Computed properties of La2PtO2 (I4/mmm)

The starting structure is a calculated one from the Alexandria database (agm002938391).

Method
r2SCAN: meta-GGA DFT (VASP), gave the structure
HSE06: hybrid DFT (VASP), at the r2SCAN geometry
PBEsol: plane-wave DFT (VASP), relaxed for itself
SevenNet-l3i5: machine-learned potential, relaxed for itself

Computing times, on virtual CPUs of a shared Intel Xeon server
Method | k-points | One run
r2SCAN (VASP) | 9×9×9 | 5.3 min on 1 CPU
PBEsol (VASP) | 9×9×9 | 2.3 min on 1 CPU
MS2 (VASP) | 9×9×9 | 6.5 min on 1 CPU
TASK (VASP) | 9×9×9 | 4.3 min on 1 CPU
sX-LDA (VASP) | 5×5×5 | 11 min on 12 CPUs
HSE06 (VASP) | 8×8×8 | 9.6 min on 16 CPUs
SevenNet-l3i5 | n/a | under 1 s on 1 CPU
One run is the wall time to compute the 5-atom cell from scratch, at fixed geometry with those k-points, plus any analysis of its bands, orbitals and charges, which differs between methods. HSE06 (VASP) takes its exact exchange from every second k-point along each axis.

Spin-orbit coupling is left out of the properties listed below, though the crystal holds Pt.

Properties
Property | r2SCAN | HSE06 | PBEsol | SevenNet-l3i5
Band gap (eV) | 1.36 | 1.47 | 1.18 | n/a
Formation energy (eV/atom) | −2.822 | n/a | −2.572 | −2.501
Volume per atom (Å³) | 20.01 | n/a | 19.27 | 20.12
Harmonic-mean electron mass (m_e) | n/a | n/a | 0.385 | n/a
Harmonic-mean hole mass (m_e) | 0.36 | n/a | 0.35 | n/a
Highest TO phonon at Γ (cm⁻¹) | n/a | n/a | 465 | 433

In r2SCAN the gap is direct; the valence edge is mainly Pt d and Pt s; the conduction edge is mainly La d and Pt p.

Stability
At 0 K, PBEsol finds no imaginary vibration at the zone centre, though SevenNet-l3i5 finds almost no stiffness against one strain.

Structure
The crystal is tetragonal, I4/mmm (No. 139), with a = 3.954 Å, c = 12.805 Å. Its sites are O 4d (0, 1/2, 1/4); La 4e (0, 0, 0.3496); Pt 2a (0, 0, 0).